Relaxed structures: Cs4Au7Sn2

In Cs4Au7Sn2, one Au atom in 14 (6-fold site) was replaced by Li, Ag or In. All runs used one cell of 26 atoms, in which the atoms and the lattice relaxed.

Cs4Au7Sn2 (R-3m), relaxed in PBEsol (VASP):
{"group": "R-3m", "cell": {"a": 6.852, "c": 29.319}, "sites": [["Au", "3a", 0, 0, 0], ["Au", "18h", 0.0633, 0.5317, 0.7432], ["Cs", "6c", 0, 0, 0.1868], ["Cs", "6c", 0, 0, 0.3153], ["Sn", "6c", 0, 0, 0.4499]]}

Li substituting for Au (6-fold site) in Cs4Au7Sn2 (R-3m), 1 in 14, relaxed in PBEsol (VASP):
{"group": "R-3m", "cell": {"a": 6.901, "c": 58.08}, "sites": [["Au", "3b", 0, 0, 0.5], ["Au", "18h", 0.0635, 0.5318, 0.1282], ["Au", "18h", 0.0711, 0.5355, 0.6278], ["Cs", "6c", 0, 0, 0.0941], ["Cs", "6c", 0, 0, 0.1582], ["Cs", "6c", 0, 0, 0.3427], ["Cs", "6c", 0, 0, 0.4069], ["Li", "3a", 0, 0, 0], ["Sn", "6c", 0, 0, 0.2253], ["Sn", "6c", 0, 0, 0.2764]]}

Ag substituting for Au (6-fold site) in Cs4Au7Sn2 (R-3m), 1 in 14, relaxed in PBEsol (VASP):
{"group": "R-3m", "cell": {"a": 6.868, "c": 58.565}, "sites": [["Ag", "3a", 0, 0, 0], ["Au", "3b", 0, 0, 0.5], ["Au", "18h", 0.0636, 0.5318, 0.1284], ["Au", "18h", 0.0661, 0.533, 0.6279], ["Cs", "6c", 0, 0, 0.0939], ["Cs", "6c", 0, 0, 0.1579], ["Cs", "6c", 0, 0, 0.3423], ["Cs", "6c", 0, 0, 0.4067], ["Sn", "6c", 0, 0, 0.2249], ["Sn", "6c", 0, 0, 0.2753]]}

In substituting for Au (6-fold site) in Cs4Au7Sn2 (R-3m), 1 in 14, relaxed in PBEsol (VASP):
{"group": "R-3m", "cell": {"a": 6.907, "c": 58.705}, "sites": [["Au", "3b", 0, 0, 0.5], ["Au", "18h", 0.0638, 0.5319, 0.1287], ["Au", "18h", 0.0652, 0.5326, 0.6273], ["Cs", "6c", 0, 0, 0.0947], ["Cs", "6c", 0, 0, 0.158], ["Cs", "6c", 0, 0, 0.3423], ["Cs", "6c", 0, 0, 0.4066], ["In", "3a", 0, 0, 0], ["Sn", "6c", 0, 0, 0.2244], ["Sn", "6c", 0, 0, 0.2749]]}
